Relaxed structures: ScCuS2

In ScCuS2, every Sc atom was replaced by Ga, In or Lu. Each began in the structure of ScCuS2, and the atoms and the lattice relaxed within its symmetry.

ScCuS2 (P3m1), relaxed in LAK (VASP):
{"group": "P3m1", "cell": {"a": 3.773, "c": 6.13}, "sites": [["Cu", "1b", "1/3", "2/3", 0.4087], ["S", "1b", "1/3", "2/3", 0.7806], ["S", "1c", "2/3", "1/3", 0.2536], ["Sc", "1a", 0, 0, 0.9999]]}

ScCuS2 (P3m1), relaxed in BLYP (SIESTA):
{"group": "P3m1", "cell": {"a": 3.82, "c": 6.174}, "sites": [["Cu", "1b", "1/3", "2/3", 0.4078], ["S", "1b", "1/3", "2/3", 0.7829], ["S", "1c", "2/3", "1/3", 0.2534], ["Sc", "1a", 0, 0, 0.9987]]}

GaCuS2 (P3m1), unstable to distortion according to a learned potential, relaxed in PBEsol (VASP):
{"group": "P3m1", "cell": {"a": 3.535, "c": 6.158}, "sites": [["Cu", "1b", "1/3", "2/3", 0.4313], ["Ga", "1a", 0, 0, 0.9852], ["S", "1b", "1/3", "2/3", 0.785], ["S", "1c", "2/3", "1/3", 0.2413]]}

GaCuS2 (P3m1), unstable to distortion according to a learned potential, relaxed in LDA (GPAW):
{"group": "P3m1", "cell": {"a": 3.51, "c": 6.107}, "sites": [["Cu", "1b", "1/3", "2/3", 0.4295], ["Ga", "1a", 0, 0, 0.9858], ["S", "1b", "1/3", "2/3", 0.7831], ["S", "1c", "2/3", "1/3", 0.2443]]}

GaCuS2 (P3m1), unstable to distortion according to a learned potential, relaxed in LAK (VASP):
{"group": "P3m1", "cell": {"a": 3.603, "c": 6.292}, "sites": [["Cu", "1b", "1/3", "2/3", 0.4355], ["Ga", "1a", 0, 0, 0.9849], ["S", "1b", "1/3", "2/3", 0.7891], ["S", "1c", "2/3", "1/3", 0.2333]]}

GaCuS2 (P3m1), unstable to distortion according to a learned potential, relaxed in BLYP (SIESTA):
{"group": "P3m1", "cell": {"a": 3.707, "c": 6.4}, "sites": [["Cu", "1b", "1/3", "2/3", 0.4317], ["Ga", "1a", 0, 0, 0.9813], ["S", "1b", "1/3", "2/3", 0.7857], ["S", "1c", "2/3", "1/3", 0.244]]}

InCuS2 (P3m1), unstable to distortion according to a learned potential, relaxed in LAK (VASP):
{"group": "P3m1", "cell": {"a": 3.832, "c": 6.368}, "sites": [["Cu", "1b", "1/3", "2/3", 0.4252], ["In", "1a", 0, 0, 0.9878], ["S", "1b", "1/3", "2/3", 0.7767], ["S", "1c", "2/3", "1/3", 0.2531]]}

InCuS2 (P3m1), unstable to distortion according to a learned potential, relaxed in BLYP (SIESTA):
{"group": "P3m1", "cell": {"a": 3.914, "c": 6.49}, "sites": [["Cu", "1b", "1/3", "2/3", 0.4244], ["In", "1a", 0, 0, 0.9851], ["S", "1b", "1/3", "2/3", 0.7733], ["S", "1c", "2/3", "1/3", 0.2599]]}

LuCuS2 (P3m1), relaxed in LDA (GPAW):
{"group": "P3m1", "cell": {"a": 3.759, "c": 5.927}, "sites": [["Cu", "1b", "1/3", "2/3", 0.3918], ["Lu", "1a", 0, 0, 0.006], ["S", "1b", "1/3", "2/3", 0.7699], ["S", "1c", "2/3", "1/3", 0.275]]}

LuCuS2 (P3m1), relaxed in LAK (VASP):
{"group": "P3m1", "cell": {"a": 3.887, "c": 6.175}, "sites": [["Cu", "1b", "1/3", "2/3", 0.4015], ["Lu", "1a", 0, 0, 0.0026], ["S", "1b", "1/3", "2/3", 0.7759], ["S", "1c", "2/3", "1/3", 0.2629]]}

LuCuS2 (P3m1), relaxed in BLYP (SIESTA):
{"group": "P3m1", "cell": {"a": 3.939, "c": 6.243}, "sites": [["Cu", "1b", "1/3", "2/3", 0.4026], ["Lu", "1a", 0, 0, 0.9998], ["S", "1b", "1/3", "2/3", 0.7776], ["S", "1c", "2/3", "1/3", 0.2628]]}

GaCuS2 (P3m1), held on the lattice of ScCuS2, relaxed in PBEsol (VASP):
{"group": "P3m1", "cell": {"a": 3.702, "c": 5.917}, "sites": [["Cu", "1b", "1/3", "2/3", 0.4204], ["Ga", "1a", 0, 0, 0.9849], ["S", "1b", "1/3", "2/3", 0.7887], ["S", "1c", "2/3", "1/3", 0.2489]]}

GaCuS2 (P3m1), held on the lattice of ScCuS2, relaxed in LDA (GPAW):
{"group": "P3m1", "cell": {"a": 3.663, "c": 5.849}, "sites": [["Cu", "1b", "1/3", "2/3", 0.419], ["Ga", "1a", 0, 0, 0.986], ["S", "1b", "1/3", "2/3", 0.7873], ["S", "1c", "2/3", "1/3", 0.2505]]}

GaCuS2 (P3m1), held on the lattice of ScCuS2, relaxed in LAK (VASP):
{"group": "P3m1", "cell": {"a": 3.773, "c": 6.132}, "sites": [["Cu", "1b", "1/3", "2/3", 0.4279], ["Ga", "1a", 0, 0, 0.9831], ["S", "1b", "1/3", "2/3", 0.7924], ["S", "1c", "2/3", "1/3", 0.2395]]}

GaCuS2 (P3m1), held on the lattice of ScCuS2, relaxed in BLYP (SIESTA):
{"group": "P3m1", "cell": {"a": 3.821, "c": 6.174}, "sites": [["Cu", "1b", "1/3", "2/3", 0.4248], ["Ga", "1a", 0, 0, 0.9812], ["S", "1b", "1/3", "2/3", 0.7876], ["S", "1c", "2/3", "1/3", 0.2492]]}
